Relaxed structures from a DFT study of Ce on Ge's site in GeO2 (P42/mnm)

They can include metastable forms and reference structures, such as a clean host or a free molecule. Learned potentials proposed many of the starting structures, and made any amorphous part.

A periodic cell (CeGe31O64), relaxed in r2SCAN:
96
Lattice="0 8.8233 -5.7402 8.8233 0 -5.7402 -8.8233 0 -5.7402" pbc="T T T"
O 0.892 7.923 -15.615
O -1.354 7.444 -14.338
Ge 0.024 8.798 -14.25
O 0.859 3.531 -12.93
O -0.862 5.248 -12.899
Ge -2.202 6.615 -12.906
Ge 2.223 6.596 -12.912
O 0.874 7.94 -12.865
O -3.554 7.96 -12.913
O 5.285 7.954 -12.93
O -1.292 2.971 -11.482
O 3.103 3.117 -11.48
Ge 0.018 4.394 -11.482
O 1.368 5.728 -11.483
O -3.073 5.758 -11.482
O -5.786 7.489 -11.481
O -1.346 7.468 -11.482
O 3.087 7.457 -11.483
Ge -4.419 8.819 -11.482
Ge 4.43 8.799 -11.482
O -3.576 3.563 -10.075
O -0.862 5.248 -10.064
Ge -2.202 6.614 -10.058
Ge 2.224 6.596 -10.054
O 0.874 7.94 -10.099
Ge 2.271 2.245 -10.021
Ge -2.261 2.262 -9.995
O 0.859 3.531 -10.034
O 5.257 3.554 -10.041
O -5.279 5.281 -10.045
O 3.556 5.268 -10.037
Ge 6.569 6.541 -10.022
Ge -6.623 6.62 -10.026
O -3.553 7.961 -10.05
O 5.284 7.953 -10.035
O -0.948 0.982 -9.691
Ge 0.024 8.799 -8.714
O 1.388 1.34 -8.591
O -3.139 1.397 -8.582
O 5.685 1.399 -8.643
O -5.743 3.077 -8.64
O 3.081 3.079 -8.583
O -1.414 3.152 -8.578
O 7.41 3.15 -8.645
Ge -4.419 4.413 -8.612
Ge 0.001 4.409 -8.611
Ge 4.405 4.413 -8.612
O -7.459 5.724 -8.592
O -3.077 5.733 -8.642
O 1.366 5.726 -8.632
O 5.746 5.733 -8.581
O -1.353 7.443 -8.626
O -5.731 7.461 -8.591
O 3.091 7.46 -8.633
Ge -4.412 8.821 -8.612
Ge 4.412 8.82 -8.611
O 0.893 7.925 -7.349
O -5.267 0.854 -7.182
O 3.585 0.867 -7.157
Ge -6.551 2.247 -7.201
Ge -2.218 2.214 -7.167
Ge 2.208 2.2 -7.165
Ge 6.562 2.262 -7.227
O 0.854 3.545 -7.173
O -3.567 3.553 -7.183
O -5.268 5.268 -7.188
O -0.852 5.268 -7.183
O 3.544 5.28 -7.178
Ge -2.253 6.541 -7.201
Ge 2.2 6.62 -7.196
O -0.862 0.864 -7.13
O 5.247 3.563 -7.148
Ge -0.004 0.002 -5.742
Ce 8.623 0.181 -5.74
O 1.36 1.337 -5.742
O 5.871 1.276 -5.742
O -7.306 1.448 -5.742
O -3.079 1.353 -5.742
O -1.361 3.081 -5.743
O 3.057 3.077 -5.743
Ge -4.414 4.406 -5.743
Ge 0.002 4.415 -5.741
Ge 4.377 4.444 -5.741
O -3.119 5.706 -5.742
O 1.335 5.779 -5.741
O -1.457 7.295 -5.741
O -0.862 0.865 -4.354
O -5.267 0.855 -4.302
O 3.584 0.866 -4.326
Ge -2.217 2.215 -4.319
Ge 2.209 2.2 -4.32
O 0.854 3.544 -4.309
O -0.854 5.268 -4.301
O 1.388 1.341 -2.892
Ge 0 4.41 -2.872
O -0.95 0.981 -1.792

A periodic cell (CeGe31O64, charge +2), relaxed in r2SCAN:
96
Lattice="0 8.8233 -5.7402 8.8233 0 -5.7402 -8.8233 0 -5.7402" pbc="T T T"
O 1.077 8.302 -15.804
O 1.307 5.853 -14.407
O -1.282 7.45 -14.398
O 0.872 3.478 -12.935
O -0.831 5.248 -12.914
Ge -2.169 6.634 -12.923
Ge 2.205 6.618 -12.931
O -3.52 7.991 -12.928
O 0.869 7.973 -12.905
O 5.351 7.96 -12.899
O 2.928 2.916 -11.47
O -1.302 2.999 -11.491
Ge 0.03 4.393 -11.482
Ge 4.345 4.367 -11.481
Ge -4.432 4.485 -11.502
O 1.353 5.732 -11.504
O 5.65 5.684 -11.493
O -3.05 5.776 -11.499
O 3.093 7.438 -11.499
O -5.714 7.472 -11.498
O -1.315 7.465 -11.492
Ge -4.38 8.821 -11.464
Ge 4.42 8.788 -11.481
O 1.464 0.67 -10.878
O 5.184 3.522 -10.055
O -3.569 3.598 -10.088
O -0.845 5.237 -10.061
O 3.492 5.219 -10.06
Ge -6.512 6.605 -10.069
Ge -2.171 6.617 -10.063
Ge 2.208 6.596 -10.067
O 0.887 7.944 -10.111
O 5.326 7.963 -10.052
Ge -2.285 2.314 -9.983
O 0.845 3.448 -10.048
O -5.261 5.272 -10.048
Ge 6.543 6.487 -10.03
O -3.515 7.955 -10.039
Ge 2.255 2.146 -9.906
O -0.924 1.058 -9.704
O -5.707 3.087 -8.701
O 7.361 3.229 -8.677
Ge 0.05 8.789 -8.723
O -3.15 1.409 -8.583
O 5.745 1.392 -8.618
O 3.069 3.075 -8.559
O -1.441 3.172 -8.558
Ge -4.401 4.422 -8.616
Ge 0.016 4.388 -8.61
Ge 4.369 4.428 -8.617
O -3.082 5.732 -8.647
O 1.342 5.748 -8.636
O 5.733 5.748 -8.578
O -5.708 7.463 -8.601
O -1.344 7.456 -8.602
O 3.089 7.461 -8.647
Ge -4.348 8.818 -8.588
Ge 4.417 8.813 -8.618
Ge -0.023 0.073 -8.488
O 1.367 1.359 -8.477
Ge -6.495 2.264 -7.329
Ge 6.548 2.358 -7.252
O 0.861 7.995 -7.284
O -5.317 0.832 -7.155
O 3.61 0.861 -7.151
Ge -2.235 2.227 -7.154
O -3.638 3.519 -7.163
O 0.876 3.567 -7.154
O 5.222 3.594 -7.164
O -5.349 5.2 -7.195
O -0.852 5.242 -7.194
O 3.514 5.296 -7.185
Ge -2.253 6.475 -7.204
Ge 2.166 6.664 -7.203
O -0.897 0.878 -7.108
Ge 2.237 2.223 -7.121
Ce 8.205 0.205 -5.849
O 5.885 1.304 -5.757
Ge 0.003 0.012 -5.744
O 1.368 1.341 -5.736
O -3.081 1.358 -5.738
O -1.372 3.091 -5.741
O 3.086 3.09 -5.734
Ge 0.002 4.424 -5.741
O 1.317 5.845 -5.722
O -1.386 7.139 -5.732
O -0.847 0.866 -4.353
Ge 2.224 2.204 -4.35
O 3.6 0.86 -4.334
Ge -2.213 2.219 -4.322
O 0.875 3.559 -4.308
O -0.869 5.245 -4.307
O -5.171 0.878 -4.249
O 1.436 1.325 -2.917
Ge 0 4.417 -2.893
O -0.815 1.179 -1.866

A periodic cell (CeGe31O64, charge -1, atomic moments summing to 1 μB), relaxed in r2SCAN:
96
Lattice="0 8.8233 -5.7402 8.8233 0 -5.7402 -8.8233 0 -5.7402" pbc="T T T"
O 0.896 7.921 -15.613
O -1.351 7.436 -14.337
Ge 0.026 8.796 -14.265
O 0.859 3.526 -12.929
O -0.863 5.245 -12.898
Ge -2.201 6.614 -12.907
Ge 2.222 6.598 -12.913
O 0.874 7.942 -12.866
O -3.549 7.961 -12.914
O 5.292 7.957 -12.929
O -1.293 2.972 -11.482
O 3.111 3.127 -11.482
Ge 0.019 4.389 -11.482
O 1.367 5.728 -11.482
O 5.695 5.702 -11.482
O -3.076 5.759 -11.482
O -5.78 7.485 -11.482
O -1.343 7.463 -11.482
O 3.089 7.457 -11.482
Ge -4.421 8.817 -11.482
Ge 4.432 8.801 -11.482
O -3.575 3.568 -10.074
O -0.863 5.245 -10.066
Ge -2.201 6.614 -10.056
Ge 2.222 6.598 -10.051
O 0.874 7.942 -10.098
O -3.549 7.96 -10.05
Ge 2.275 2.24 -10.031
Ge -2.261 2.26 -9.992
O 0.858 3.525 -10.035
O 5.26 3.555 -10.041
O -5.285 5.284 -10.044
O 3.553 5.27 -10.036
Ge 6.578 6.542 -10.031
Ge -6.636 6.633 -10.024
O 5.292 7.957 -10.036
O -0.972 0.989 -9.655
Ge 0.026 8.796 -8.698
O 1.391 1.343 -8.594
O -3.159 1.412 -8.576
O 5.664 1.412 -8.647
O -5.741 3.077 -8.636
O 3.082 3.077 -8.588
O -1.422 3.165 -8.575
O 7.402 3.164 -8.648
Ge -4.42 4.415 -8.611
Ge 0.002 4.406 -8.613
Ge 4.404 4.416 -8.613
O -7.457 5.716 -8.588
O -3.078 5.734 -8.637
O 1.367 5.716 -8.636
O 5.746 5.735 -8.587
O -1.351 7.435 -8.627
O -5.722 7.457 -8.587
O 3.102 7.456 -8.636
Ge -4.409 8.819 -8.611
Ge 4.415 8.819 -8.613
O 0.896 7.921 -7.351
O -5.262 0.851 -7.185
O 3.581 0.865 -7.157
Ge -6.549 2.24 -7.192
Ge -2.214 2.211 -7.167
Ge 2.208 2.199 -7.167
Ge 6.563 2.259 -7.232
O 0.857 3.542 -7.173
O -3.564 3.555 -7.182
O -5.271 5.27 -7.188
O -0.85 5.262 -7.185
O 3.539 5.284 -7.18
Ge -2.245 6.542 -7.193
Ge 2.187 6.633 -7.199
O -0.859 0.86 -7.128
O 5.248 3.567 -7.15
Ge -0.004 0.002 -5.742
Ce 8.602 0.212 -5.743
O 1.361 1.337 -5.742
O 5.857 1.284 -5.742
O -7.28 1.437 -5.742
O -3.079 1.353 -5.741
O -1.359 3.08 -5.742
O 3.059 3.076 -5.742
Ge -4.413 4.407 -5.742
Ge 0.003 4.418 -5.742
Ge 4.372 4.449 -5.742
O 1.338 5.774 -5.741
O -1.445 7.274 -5.742
O -0.859 0.859 -4.355
O -5.262 0.851 -4.298
O 3.581 0.864 -4.327
Ge -2.213 2.211 -4.316
Ge 2.208 2.198 -4.317
O 0.857 3.543 -4.31
O -0.851 5.262 -4.298
O 1.391 1.343 -2.889
Ge 0.001 4.406 -2.871
O -0.974 0.987 -1.827

A periodic cell (CeGe31O64), relaxed in r2SCAN:
96
Lattice="0 8.8233 -5.7402 8.8233 0 -5.7402 -8.8233 0 -5.7402" pbc="T T T"
O 0.931 7.884 -15.507
O -1.37 7.46 -14.334
O 0.86 3.548 -12.926
O -0.86 5.262 -12.908
Ge -2.206 6.619 -12.905
Ge 2.221 6.602 -12.909
O -3.567 7.962 -12.906
O 0.87 7.952 -12.866
O 5.274 7.963 -12.928
O 1.497 1.505 -11.482
O -1.312 3.007 -11.483
Ge 0.006 4.4 -11.482
O 1.362 5.737 -11.483
O -3.067 5.755 -11.482
O 7.32 7.333 -11.482
O -5.83 7.52 -11.483
O -1.351 7.477 -11.482
O 3.085 7.463 -11.483
Ge 4.423 8.816 -11.483
O -3.555 3.555 -10.06
O -5.264 5.268 -10.063
O -0.861 5.262 -10.058
Ge -2.206 6.619 -10.06
Ge 2.221 6.602 -10.057
O -3.568 7.962 -10.06
O 0.87 7.952 -10.098
Ge -2.229 2.229 -10.014
Ge 2.267 2.272 -10.018
O 0.859 3.547 -10.038
O 5.265 3.558 -10.037
O 3.56 5.267 -10.038
Ge -6.589 6.588 -10.011
Ge 6.555 6.559 -10.021
O 5.273 7.963 -10.037
O -0.928 0.928 -9.789
O -3.117 1.382 -8.587
O 1.365 1.367 -8.595
O 5.706 1.383 -8.639
O -5.742 3.085 -8.645
O -1.384 3.119 -8.587
O 3.082 3.086 -8.579
O 7.44 3.117 -8.638
Ge -4.411 4.412 -8.614
Ge -0.001 4.412 -8.612
Ge 4.413 4.412 -8.611
O -7.436 5.699 -8.585
O -3.082 5.741 -8.643
O 1.389 5.699 -8.64
O 5.741 5.742 -8.581
O -5.703 7.438 -8.587
O 3.12 7.439 -8.639
O -1.371 7.46 -8.631
Ge -0.004 0.002 -8.503
O 0.93 7.883 -7.458
O -5.278 0.864 -7.187
O 3.562 0.862 -7.167
Ge -2.223 2.223 -7.169
Ge 2.203 2.205 -7.165
Ge 6.594 2.228 -7.211
Ge -6.556 2.272 -7.206
O -3.559 3.558 -7.188
O 0.859 3.564 -7.166
O 5.268 3.555 -7.164
O -5.264 5.266 -7.187
O -0.86 5.28 -7.188
O 3.559 5.268 -7.162
Ge -2.268 6.559 -7.204
Ge 2.234 6.587 -7.214
O -0.873 0.874 -7.125
Ge -4.426 0.011 -5.743
Ge 0 0 -5.742
O 1.348 1.35 -5.742
O 5.816 1.313 -5.742
O -3.087 1.362 -5.743
O -5.707 3.119 -5.742
O -1.364 3.088 -5.743
O 3.067 3.068 -5.742
Ge -4.411 4.413 -5.743
Ge -0.01 4.426 -5.742
Ge 4.414 4.408 -5.742
O -3.115 5.706 -5.742
O 1.309 5.823 -5.743
Ce 0.023 8.801 -5.741
O -0.873 0.874 -4.359
O -5.278 0.863 -4.298
O 3.562 0.862 -4.318
Ge -2.223 2.224 -4.317
Ge 2.203 2.205 -4.319
O 0.859 3.564 -4.319
O -0.861 5.279 -4.297
Ge -0.004 0.003 -2.982
Ge -4.413 0.001 -2.872
Ge 4.41 0.001 -2.872
O 1.364 1.367 -2.889
Ge -0.001 4.412 -2.872
O -0.928 0.927 -1.695

A periodic cell (CeGe77O156), relaxed in r2SCAN:
234
Lattice="0 13.235 2.8701 -13.235 0 2.8701 8.8233 4.4117 11.4803" pbc="T T T"
O -5.254 0.864 1.424
O -0.862 5.257 1.424
Ge -2.256 2.259 1.485
O -0.947 0.964 1.766
O -7.468 1.351 2.867
O -3.138 1.401 2.909
O 1.382 1.358 2.887
O -11.709 1.464 2.87
O -10.104 3.135 2.87
O -5.751 3.065 2.869
O -1.405 3.145 2.91
Ge -8.793 4.441 2.871
Ge -4.419 4.419 2.875
Ge -0.002 4.421 2.877
O -7.471 5.771 2.871
O -3.064 5.751 2.869
O 1.35 5.761 2.871
O -5.772 7.471 2.871
O -1.352 7.471 2.867
Ge -4.441 8.792 2.87
Ge -0.003 8.824 2.869
O -3.135 10.101 2.87
O -1.467 11.706 2.869
O -9.654 0.876 4.317
Ge -6.617 2.209 4.306
Ge -2.215 2.215 4.324
Ge 2.207 2.204 4.319
Ge -10.951 2.268 4.328
O -12.367 3.555 4.321
O -7.942 3.573 4.314
O -3.567 3.566 4.312
O 0.855 3.554 4.309
O -9.662 5.294 4.315
O -5.28 5.281 4.301
O -0.845 5.293 4.313
Ge -11.023 6.619 4.308
Ge -6.625 6.624 4.311
Ge -2.209 6.618 4.306
Ge 2.206 6.621 4.306
O -3.574 7.941 4.314
O -7.968 7.968 4.308
O 0.861 7.968 4.301
O -9.685 9.686 4.313
O -5.293 9.664 4.315
O -0.874 9.655 4.317
Ge -2.268 10.948 4.329
Ge -6.619 11.024 4.308
O -3.556 12.364 4.32
O 0.897 12.337 4.496
O -5.756 3.063 5.74
O -1.351 3.074 5.75
O 3.068 3.062 5.743
Ge -8.806 4.43 5.746
Ge -4.417 4.418 5.729
Ge 0.002 4.418 5.742
O -7.477 5.772 5.744
O -3.062 5.756 5.739
O 1.349 5.763 5.739
O -10.174 7.486 5.743
O -5.772 7.478 5.744
O -1.351 7.478 5.743
O 3.06 7.483 5.739
Ge -8.826 8.826 5.743
Ge -4.43 8.807 5.746
Ge 0.004 8.815 5.747
O -11.919 10.21 5.739
O -7.485 10.174 5.743
O -10.21 11.919 5.739
O -5.761 11.887 5.74
Ge -8.823 13.24 5.739
Ge -4.42 13.238 5.747
O -10.146 3.09 5.768
O -3.088 10.145 5.769
O 1.369 10.135 5.762
O -1.36 11.859 5.754
Ge 0.019 13.218 5.855
Ge -6.618 2.205 7.171
Ge -2.208 2.209 7.178
O -7.956 3.563 7.179
O -3.554 3.554 7.156
O 0.864 3.557 7.175
O 5.273 3.557 7.171
O -9.678 5.28 7.178
O -5.277 5.278 7.154
O -0.85 5.275 7.177
O 3.536 5.258 7.167
Ge -6.626 6.626 7.177
Ge -2.204 6.619 7.171
Ge 2.208 6.616 7.174
O -7.972 7.971 7.175
O -3.563 7.956 7.178
O 0.855 7.952 7.182
O -9.687 9.688 7.17
O -5.279 9.68 7.178
O -0.856 9.677 7.181
O 3.555 9.681 7.181
Ge -11.027 11.028 7.198
Ge -6.621 11.03 7.176
Ge -2.202 11.03 7.189
Ge 2.216 11.019 7.184
O -7.969 12.375 7.171
O -3.554 12.379 7.18
O 0.869 12.365 7.246
O -5.29 14.082 7.183
O -0.862 14.098 7.243
O -5.756 3.06 8.595
O -1.338 3.06 8.605
O 3.07 3.06 8.612
Ge -8.825 4.412 8.609
Ge -4.413 4.415 8.563
Ge 0.008 4.412 8.608
Ge 4.407 4.413 8.604
O -7.485 5.767 8.602
O -3.059 5.756 8.594
O 1.36 5.756 8.612
O 5.686 5.812 8.572
O -5.767 7.487 8.602
O -1.348 7.479 8.608
O 3.074 7.473 8.609
Ge -8.83 8.83 8.607
Ge -4.411 8.827 8.608
Ge 0.002 8.821 8.613
Ge 4.412 8.824 8.601
O -7.482 10.175 8.609
O -3.06 10.167 8.613
O 1.353 10.163 8.616
O -10.136 11.867 8.633
O -5.763 11.888 8.609
O -1.349 11.888 8.627
O 3.071 11.883 8.615
Ge -8.815 13.232 8.617
Ge -4.417 13.233 8.613
Ge 4.415 13.233 8.612
O -7.476 14.585 8.613
O -3.072 14.586 8.62
O 1.348 14.584 8.627
Ge -0.004 13.239 8.658
O -3.541 3.54 9.976
O 0.876 3.556 10.041
O -5.272 5.274 9.978
O -0.845 5.272 10.039
Ge -6.625 6.627 10.028
Ge -2.204 6.615 10.031
Ge 2.214 6.617 10.044
Ge 6.569 6.668 9.997
O -7.976 7.974 10.029
O -3.558 7.962 10.041
O 0.871 7.968 10.042
O -5.255 9.702 10.037
O -0.848 9.689 10.044
O 3.55 9.685 10.036
Ge -6.616 11.027 10.044
Ge 2.204 11.03 10.04
O -3.557 12.37 10.045
O 5.266 12.363 10.042
O -5.274 14.087 10.047
O 3.547 14.084 10.044
O 3.573 5.274 10.056
O 5.256 7.976 10.062
Ge -2.206 11.026 10.051
O -7.953 12.38 10.052
O 0.861 12.374 10.067
O -9.674 14.093 10.052
O -0.86 14.097 10.069
Ge 2.209 15.441 10.051
Ge -4.392 4.392 11.366
O -5.816 7.556 11.442
Ge 0.013 4.407 11.473
Ge 4.423 4.394 11.481
Ce 8.682 4.55 11.477
O 5.863 5.692 11.481
O -3.029 5.769 11.464
O 1.361 5.758 11.477
O 7.538 7.382 11.481
O -1.321 7.5 11.453
O 3.071 7.48 11.478
Ge -4.412 8.829 11.474
Ge 0.02 8.838 11.476
Ge 4.385 8.85 11.478
O -7.471 10.161 11.479
O -3.059 10.165 11.482
O 1.357 10.173 11.476
O 5.756 10.163 11.477
O -5.757 11.877 11.482
O -1.348 11.891 11.483
O 3.061 11.878 11.476
Ge -4.412 13.228 11.479
Ge 0.002 13.233 11.495
Ge 4.396 13.213 11.475
O -7.478 14.583 11.479
O -3.059 14.573 11.475
O 1.345 14.583 11.483
O 5.735 14.554 11.451
O -5.359 5.373 12.583
O -0.829 5.286 12.901
Ge 2.211 6.62 12.913
Ge -2.127 6.677 12.892
O -3.542 7.964 12.902
O 0.884 7.982 12.907
O 5.253 7.98 12.897
O -5.272 9.665 12.925
O -0.836 9.704 12.906
O 3.545 9.691 12.92
Ge -6.617 11.022 12.914
Ge -2.198 11.027 12.916
Ge 2.2 11.034 12.911
Ge 6.614 11.025 12.913
O -3.557 12.359 12.91
O 0.86 12.375 12.923
O 5.252 12.35 12.907
O -5.27 14.082 12.91
O -0.851 14.087 12.917
O 3.532 14.072 12.906
O 7.95 14.064 12.9
Ge -6.614 15.44 12.901
Ge -2.193 15.428 12.905
Ge 2.208 15.434 12.916
Ge 6.556 15.358 12.891
O 5.27 16.774 12.902
O -5.759 11.876 14.347
Ge -4.406 13.222 14.343
O -3.04 14.544 14.327
O -5.771 16.268 14.335
O -1.309 16.276 14.327
Ge -4.392 8.815 14.351
O -3.053 10.165 14.352
O -1.347 11.893 14.353
Ge -0.002 13.237 14.357
O 1.343 14.582 14.353
O 3.071 16.29 14.352
O -3.514 16.748 15.595
O -3.549 12.376 15.788
Ge -2.203 15.439 15.761
O 0.859 16.784 15.788

A periodic cell (CeGe77O156), relaxed in r2SCAN:
234
Lattice="0 13.235 2.8701 -13.235 0 2.8701 8.8233 4.4117 11.4803" pbc="T T T"
O -5.264 0.861 1.429
O -0.862 5.264 1.429
Ge -2.229 2.229 1.469
O -0.921 0.922 1.685
O -7.476 1.355 2.868
O -3.117 1.382 2.9
O 1.369 1.372 2.886
O -10.098 3.136 2.87
O -5.752 3.064 2.869
O -1.383 3.117 2.9
Ge -8.791 4.443 2.87
Ge -4.413 4.413 2.87
Ge -0.004 4.422 2.878
O -7.465 5.767 2.87
O -3.064 5.752 2.869
O 1.349 5.767 2.873
O -5.767 7.465 2.87
O -1.355 7.477 2.868
Ge -4.442 8.792 2.87
Ge -0.012 8.829 2.869
O -3.134 10.098 2.87
O -9.669 0.874 4.319
Ge -6.618 2.211 4.306
Ge -2.217 2.217 4.32
Ge 2.205 2.205 4.32
Ge -10.957 2.283 4.33
O -12.361 3.572 4.321
O -7.941 3.575 4.315
O -3.562 3.562 4.308
O 0.859 3.56 4.311
O -9.662 5.295 4.315
O -5.275 5.275 4.3
O -0.851 5.288 4.312
Ge -11.025 6.62 4.308
Ge -6.616 6.617 4.311
Ge -2.211 6.618 4.306
Ge 2.205 6.622 4.306
O -3.575 7.941 4.315
O -7.961 7.96 4.304
O 0.861 7.975 4.298
O -9.674 9.674 4.319
O -5.295 9.663 4.315
O -0.872 9.67 4.319
Ge -6.62 11.025 4.308
Ge -2.281 10.957 4.331
O -3.571 12.361 4.321
O 0.931 12.302 4.582
O -5.755 3.062 5.739
O -1.351 3.072 5.748
O 3.068 3.062 5.743
Ge -8.806 4.432 5.746
Ge -4.415 4.415 5.727
Ge 0.001 4.418 5.743
O -7.474 5.77 5.744
O -3.063 5.755 5.739
O 1.347 5.767 5.739
O -10.17 7.485 5.743
O -5.77 7.475 5.745
O -1.351 7.479 5.741
O 3.06 7.484 5.741
Ge -8.81 8.809 5.743
Ge -4.432 8.807 5.746
Ge 0.002 8.816 5.747
O -11.937 10.242 5.74
O -7.484 10.17 5.744
O -10.244 11.939 5.739
O -5.767 11.887 5.743
Ce -13.205 13.214 5.739
Ge -8.83 13.249 5.74
Ge -4.422 13.238 5.748
O -10.144 3.091 5.77
O -3.091 10.144 5.77
O 1.389 10.11 5.772
O -1.372 11.868 5.756
Ge -0.003 13.24 5.86
Ge -6.619 2.205 7.171
O -7.956 3.563 7.178
O -3.552 3.551 7.153
O 0.864 3.558 7.174
O 5.268 3.554 7.17
O -9.677 5.282 7.179
O -5.275 5.274 7.154
O -0.853 5.275 7.177
O 3.539 5.263 7.168
Ge -6.62 6.62 7.18
Ge -2.205 6.619 7.17
Ge 2.207 6.617 7.176
O 0.85 7.948 7.183
O -7.965 7.965 7.18
O -3.563 7.956 7.178
O -9.676 9.677 7.164
O -5.282 9.678 7.179
O -0.855 9.68 7.181
O 3.56 9.675 7.186
Ge -10.998 10.998 7.213
Ge -6.623 11.03 7.177
Ge -2.205 11.031 7.189
Ge 2.216 11.018 7.189
O -7.977 12.374 7.168
O -3.561 12.376 7.181
O 0.865 12.369 7.246
O -5.288 14.086 7.182
O -0.867 14.102 7.246
O -5.757 3.061 8.595
O -1.338 3.06 8.603
O 3.067 3.06 8.61
Ge -8.825 4.412 8.609
Ge -4.41 4.41 8.561
Ge 0.007 4.412 8.608
Ge 4.405 4.413 8.604
O -7.484 5.765 8.604
O -3.061 5.757 8.594
O 1.355 5.757 8.612
O 5.709 5.793 8.582
O -5.765 7.484 8.604
O -1.349 7.478 8.608
O 3.073 7.471 8.61
Ge -8.825 8.825 8.614
Ge -4.412 8.826 8.609
Ge 0.001 8.819 8.612
Ge 4.416 8.819 8.607
O -7.484 10.174 8.611
O -3.062 10.167 8.613
O 1.355 10.161 8.617
O -10.111 11.847 8.642
O -5.767 11.889 8.609
O -1.35 11.889 8.627
O 3.073 11.88 8.617
Ge -8.816 13.233 8.617
Ge -4.418 13.234 8.613
Ge 4.415 13.233 8.612
O -7.478 14.586 8.611
O -3.073 14.586 8.618
O 1.346 14.585 8.627
Ge 0 13.234 8.66
O -3.545 3.545 9.977
O 0.878 3.56 10.039
O -5.277 5.277 9.975
O -0.852 5.269 10.04
Ge -6.627 6.628 10.034
Ge -2.207 6.615 10.032
Ge 2.212 6.616 10.044
Ge 6.596 6.639 10.013
O -7.969 7.969 10.035
O -3.555 7.967 10.04
O 0.87 7.967 10.042
O -5.262 9.696 10.038
O -0.848 9.689 10.043
O 3.557 9.678 10.042
Ge -6.618 11.028 10.046
Ge 2.211 11.023 10.041
O -3.559 12.371 10.044
O 5.266 12.364 10.043
O -5.275 14.088 10.047
O 3.545 14.082 10.043
Ge -2.205 15.44 10.046
O 3.563 5.271 10.052
O 5.269 7.966 10.054
Ge -2.206 11.027 10.051
O -7.949 12.385 10.053
O 0.865 12.37 10.068
O -9.68 14.09 10.051
O -0.858 14.093 10.068
Ge 2.208 15.441 10.051
Ge -4.415 4.413 11.363
Ge 0.011 4.408 11.474
Ge 4.417 4.401 11.481
O 5.821 5.714 11.482
O -3.042 5.782 11.465
O 1.355 5.759 11.479
O 7.52 7.414 11.482
O -5.793 7.527 11.452
O -1.32 7.501 11.451
O 3.074 7.475 11.477
Ge -4.413 8.83 11.474
Ge 0.021 8.839 11.475
Ge 4.404 8.831 11.478
O -7.471 10.162 11.48
O -3.06 10.167 11.48
O 1.36 10.17 11.477
O 5.76 10.161 11.477
O -5.758 11.88 11.482
O -1.348 11.89 11.483
O 3.064 11.875 11.476
Ge -4.412 13.228 11.479
Ge 0.005 13.229 11.494
Ge 4.395 13.213 11.475
O -7.479 14.583 11.478
O -3.06 14.572 11.473
O 1.345 14.583 11.482
O 5.733 14.554 11.45
O -5.333 5.332 12.666
O -0.844 5.284 12.9
Ge 2.21 6.621 12.913
Ge -2.133 6.692 12.891
O -3.537 7.981 12.902
O 0.884 7.983 12.906
O 5.266 7.969 12.905
O -5.271 9.672 12.922
O -0.836 9.705 12.906
O 3.553 9.682 12.916
Ge -6.616 11.023 12.914
Ge -2.201 11.027 12.915
Ge 2.209 11.026 12.91
Ge 6.613 11.025 12.913
O -3.561 12.356 12.909
O 0.866 12.368 12.922
O 5.251 12.351 12.906
O -5.269 14.087 12.91
O -0.847 14.082 12.913
O 3.53 14.071 12.907
O 7.952 14.079 12.9
Ge -6.617 15.441 12.902
Ge -2.194 15.429 12.9
Ge 2.207 15.435 12.915
Ge 6.543 15.367 12.89
O 5.254 16.771 12.903
O -5.76 11.88 14.349
Ge -4.408 13.224 14.343
O -3.021 14.52 14.318
O -5.783 16.277 14.335
O -1.286 16.257 14.318
O -2.914 5.919 14.351
Ge -4.402 8.818 14.352
O -3.057 10.171 14.353
O -1.347 11.894 14.353
Ge 0.004 13.23 14.351
O 1.341 14.581 14.353
O 7.316 16.15 14.35
O 3.063 16.292 14.353
O -3.48 16.711 15.509
Ge -2.174 15.409 15.746
O -3.549 12.384 15.793
O 0.85 16.783 15.794
